TaZrMoS6 (P3m1)

TaZrMoS6 was modelled from WTiMoS6 (P3m1; itself made from MoS2 by substitution) by replacing W by Ta, then replacing Ti by Zr.

We optimised the atoms and lattice with plane-wave rVV10 in our DFT code, keeping the symmetry. We then ran the hybrid HSE06+D3(BJ) (VASP) on the result. For comparison we relaxed it with r2SCAN+D3(BJ) (our DFT code).

Computing times, on virtual CPUs of a shared AMD EPYC server
Method | k-points | One run
rVV10 (our DFT code) | 11×11×2 | 29 s on 1 CPU
r2SCAN+D3(BJ) (our DFT code) | 11×11×2 | 29 s on 1 CPU
mBEEF (VASP) | 11×11×2 | not given
HSE06+D3(BJ) (VASP) | 10×10×2 | not given
PBEsol+DMFT (w2dynamics) | 12×12×2 | not given
One run is the wall time to compute the 9-atom cell from scratch, at fixed geometry with those k-points, plus any analysis of its bands, orbitals and charges, which differs between methods. HSE06+D3(BJ) (VASP) takes its exact exchange from every second k-point along each axis. DMFT's k-points and times are for primitive cells, which can have fewer atoms, and one run covers its bands and all the iterations of its loop.

The formation energy's elemental references include the S8 molecule. HSE06+D3(BJ) tends to make a metal's bands too wide and its moments too large, so a GGA is often nearer to measurement. The density of states is a broadened average over interpolated bands, and can be 20% or more from the value at the Fermi level itself. The geometry comes from the rVV10 functional, which tends to make lattice constants too large, by up to about 3%.

The crystal is trigonal (P3m1). Its primitive cell in extended XYZ format, in Å:
9
Lattice="3.391 0 0 -1.6955 2.9367 0 0 0 18.3336" pbc="T T T"
S 0 0 10.599
S 0 0 13.73
S 1.696 0.979 16.733
S 1.696 0.979 1.68
S 0 1.958 4.619
S 0 1.958 7.661
Zr 0 0 0.039
Mo 1.696 0.979 6.142
Ta 0 1.958 12.169

Formation energy (eV/atom): rVV10 gives −1.153, r2SCAN+D3(BJ) gives −1.272
Volume per atom (Å³): rVV10 gives 20.29, r2SCAN+D3(BJ) gives 19.72
Bulk modulus (GPa): rVV10 gives 51, r2SCAN+D3(BJ) gives 52
Density of states at E_F (states/eV per atom): rVV10 gives 0.43, HSE06+D3(BJ) gives 0.22, r2SCAN+D3(BJ) gives 0.37
Shear modulus (GPa): rVV10 gives 25, r2SCAN+D3(BJ) gives 29

It has no band gap in rVV10, and the states at the Fermi level are mainly Ta d, Zr d and S p. It has none in HSE06+D3(BJ) either. Dynamical mean-field theory (PBEsol+DMFT in w2dynamics; U = 3.2 eV and J = 0.53 eV on Mo d; a static U of 3 eV on S p) describes the paramagnet at 600 K. Such results depend on U and J, and some true Mott insulators stay metals. The paramagnet is a Fermi liquid. It has a mass enhancement of 1.0 and no large unscreened d moment.

At 0 K, rVV10 finds no imaginary vibration at the zone centre.